LaAuAl (P-62m)

LaAuAl was derived from LaNiAl (P-62m) by replacing Ni by Au.

We optimised the atoms and lattice with plane-wave r2SCAN in our DFT code, keeping the symmetry. For comparison we relaxed it with PBEsol (our DFT code).

Computing times, on virtual CPUs of a shared AMD EPYC server
Method | k-points | One run
r2SCAN (our DFT code) | 5×5×8 | 59 s on 1 CPU
PBEsol (our DFT code) | 5×5×8 | 36 s on 1 CPU
MN12-L (VASP) | 5×5×8 | not given
r2SCAN+rVV10+SOC (our DFT code) | 5×5×8 | 82 s on 2 CPUs
HSE06 (our DFT code) | 5×5×8 | 80 s on 6 CPUs
One run is the wall time to compute the 9-atom cell from scratch, at fixed geometry with those k-points, plus any analysis of its bands, orbitals and charges, which differs between methods.

The resistivity is only the part that phonons cause in a perfect, ordered crystal, by the Boltzmann equation with harmonic phonons and no thermal expansion. In tests, half of 74 compounds measured 1.1 to 2 times r2SCAN's value, or 1.2 to 2.1 times PBEsol's, in part from their defects. A quarter measured more, carbides often several times as much, and a few about a third less than was computed. Spin-orbit coupling is left out, and can matter with Au: in tests with Ta, W, Re, Ir and Pt, leaving it out put the resistivity 4 to 36% low. The mean over directions is the inverse of the mean conductivity, and is near a polycrystal's value.

Property | r2SCAN | PBEsol
Formation energy (eV/atom) | −0.798 | −0.744
Volume per atom (Å³) | 23.37 | 22.51
Resistivity from phonons at 300 K (mean over directions), in μΩ cm | 69 | 65
Bulk modulus (GPa) | n/a | 82

It has no band gap in r2SCAN. It has none in HSE06 either.

At 0 K, r2SCAN finds no imaginary vibration in a supercell of 108 atoms.

The crystal is hexagonal (P-62m). Its primitive cell in extended XYZ format, in Å:
9
Lattice="7.5501 0 0 -3.775 6.5386 0 0 0 4.2604" pbc="T T T"
Al -0.849 1.47 2.13
Al 1.697 0 2.13
Al 2.926 5.069 2.13
Au 0 0 0
Au 3.775 2.18 2.13
Au 0 4.359 2.13
La -2.178 3.772 0
La 4.356 0 0
La 1.597 2.766 0